Crystal record: Mg3BePo4 (P-43m)

This crystal was modelled from BePo (F-43m) by replacing 75% of the Be by Mg in an ordered pattern.

How was it computed?
HSE06: hybrid DFT (our DFT code), gave the structure
r2SCAN: meta-GGA DFT (our DFT code), relaxed for itself
PET-MAD-S 1.6: machine-learned potential, relaxed for itself

Computing times, on virtual CPUs of a shared AMD EPYC server
Method | k-points | One run
HSE06 (our DFT code) | 5×5×5 | 86 s on 8 CPUs
r2SCAN (our DFT code) | 5×5×5 | 55 s on 1 CPU
DD-r2SCANH (VASP) | 3×3×3 | not given
PET-MAD-S 1.6 | n/a | under 1 s on 1 CPU
One run is the wall time to compute the 8-atom cell from scratch, at fixed geometry with those k-points, plus any analysis of its bands, orbitals and charges, which differs between methods. One run of DD-r2SCANH (VASP) leaves out the run for its permittivity.

Spin-orbit coupling splits the 6p bands of Po by 2 eV or more, so the gaps, masses and densities of states of a method without it are rough.

Where are the atoms?
The crystal is cubic (P-43m). Its primitive cell in fractional coordinates:
a, b, c = 6.45, 6.45, 6.45 Å; α, β, γ = 90°, 90°, 90°
Mg 0 0 0
Mg 0 0.5 0.5
Mg 0.5 0 0.5
Be 0.5 0.5 0
Po 0.2696 0.7304 0.7696
Po 0.2696 0.2696 0.2304
Po 0.7304 0.7304 0.2304
Po 0.7304 0.2696 0.7696

What does the calculation predict?
Band gap (eV): HSE06 gives 1.79, r2SCAN gives 1.66
Formation energy (eV/atom): HSE06 gives −0.598, r2SCAN gives −0.579, PET-MAD-S 1.6 gives −0.584
Volume per atom (Å³): HSE06 gives 33.54, r2SCAN gives 33.74, PET-MAD-S 1.6 gives 33.55
Bulk modulus (GPa): HSE06 gives 36, r2SCAN gives 36, PET-MAD-S 1.6 gives 34
Harmonic-mean electron mass (m_e): r2SCAN gives 0.107

In HSE06 the gap is direct in this ordered cell. All-electron PBEsol in the program FLEUR disagrees on the band gap, giving 1.04 eV. PBEsol in our DFT code disagrees on the band gap, giving 1.07 eV.

What is known of its stability?
At 0 K, PBEsol in our DFT code finds no imaginary vibration at the zone centre. Its HSE06 energy of mixing from BePo and MgPo in the F-43m structure is +36 meV/atom.